Computed properties of RbK2ScCl6 (R-3)

RbK2ScCl6 was modelled from K3ScCl6 (R-3) by replacing 33.3% of the K by Rb in an ordered pattern.

Structure relaxed by HSE06 in our DFT code. Also run on that structure: rSCAN (Quantum ESPRESSO). Relaxed separately: r2SCAN (our DFT code) and the machine-learned potential PET-OMat-S.

Computing times, on virtual CPUs of a shared AMD EPYC server
Method | k-points | One run
HSE06 (our DFT code) | 4×4×4 | 53 s on 2 CPUs
r2SCAN (our DFT code) | 4×4×4 | 32 s on 1 CPU
rSCAN (Quantum ESPRESSO) | 4×4×4 | not given
TASK (VASP) | 4×4×4 | not given
revM11 (VASP) | 2×2×2 | not given
HSE06+BSE (VASP) | 4×4×4 | not given
PET-OMat-S | n/a | under 1 s on 1 CPU
One run is the wall time to compute the 10-atom cell from scratch, at fixed geometry with those k-points, plus any analysis of its bands, orbitals and charges, which differs between methods. The time of a method with +BSE in its name includes its semilocal bands and screening, but not the run whose gap it borrows.

Trigonal, R-3 (No. 148, hexagonal axes), with a = 7.872 Å, c = 18.347 Å
Cl 18f (0.0644, 0.4206, 0.2462)
Rb 3a (0, 0, 0)
K 6c (0, 0, 0.2809)
Sc 3b (0, 0, 1/2)

K has 6 Cl at 3.15 to 3.27 Å; Rb has 6 Cl at 3.27 Å; Sc has 6 Cl at 2.50 Å.

Property | Method and value
Band gap (eV) | HSE06 gives 5.82, r2SCAN gives 4.65, rSCAN gives 4.76
Formation energy (eV/atom) | HSE06 gives −2.225, r2SCAN gives −2.356, PET-OMat-S gives −2.226
Volume per atom (Å³) | HSE06 gives 32.82, r2SCAN gives 32.11, PET-OMat-S gives 33.35
Bulk modulus (GPa) | PET-OMat-S gives 15
Shear modulus (GPa) | PET-OMat-S gives 5
Debye temperature from elasticity (K) | PET-OMat-S gives 166

In HSE06 the gap is nearly direct. revM11 typically makes a semiconductor's gap 4.3 eV too wide. The hybrid revM11 in the program VASP disagrees on the band gap, giving 10.69 eV. Local-orbital LDA in the program CP2K disagrees on the volume per atom, giving 29.24 Å³. Excitons were added by the Bethe-Salpeter equation (HSE06+BSE, in VASP), on PBEsol bands moved rigidly to the gap of HSE06. In tests, such excitons' binding energies lay up to 35% above those of published calculations. The ions are held still. In a polar crystal their screening weakens the real binding, at times severalfold if it is well under 1 eV. The equation's k-mesh and limited bands can put its refractive index 5% off, or 10% near the absorption edge. HSE06's gap is often 1 to 3 eV too narrow in a wide-gap crystal, and about 1 eV in a thin film, which puts the excitons too low by as much, and an index up to 15% too high. In HSE06+BSE, the lowest direct exciton's binding energy is 2.37 eV, the lowest bright exciton's energy is 3.90 eV and the mean refractive index at 589 nm is 1.74. The binding energy counts from the smallest direct gap, and that exciton is dark or weak.

At 0 K, HSE06 finds no imaginary vibration at the zone centre. Its HSE06 energy of mixing from K3ScCl6 and Rb3ScCl6 in the R-3 structure is +6 meV/atom.